Cr2Fe5Pd3 (P2/m)

This crystal was built from Mn2Fe5Ni3 (P2/m; itself made from NiFe by substitution) by replacing Ni by Pd, then replacing Mn by Cr.

Method
PBEsol: plane-wave DFT (our DFT code), gave the structure
r2SCAN: meta-GGA DFT (VASP), relaxed for itself

Computing times, on virtual CPUs of a shared AMD EPYC server
Method | k-points | One run
PBEsol (our DFT code) | 7×11×3 | 2.3 min on 1 CPU
r2SCAN (VASP) | 7×11×3 | not given
One run is the wall time to compute the 10-atom cell from scratch, at fixed geometry with those k-points, plus any analysis of its bands, orbitals and charges, which differs between methods.

The density of states is a broadened average over interpolated bands, and can be 20% or more from the value at the Fermi level itself. The spins were started parallel, and another order may lie lower.

Structure
{"space_group": "P2/m (No. 10)", "abc_angstrom": [4.477, 2.603, 10.596], "angles": [90, 96.85, 90], "sites": [["Cr", "2n", 0.2152, 0.5, 0.5965], ["Fe", "2m", 0.2825, 0, 0.4105], ["Fe", "2m", 0.0863, 0, 0.7864], ["Fe", "1d", 0.5, 0, 0], ["Pd", "2n", 0.4106, 0.5, 0.2061], ["Pd", "1b", 0, 0.5, 0]]}

Properties
Spin moment per atom (μB): r2SCAN gives 2.09
Density of states at E_F (states/eV per atom): r2SCAN gives 0.82

The hybrid HISS in our DFT code has no result, as its relaxation didn't settle in 14 steps. The hybrid HSE06 in our DFT code has no result, as its electronic state failed the program's own checks.

Stability
In PBEsol it is unstable against its elements.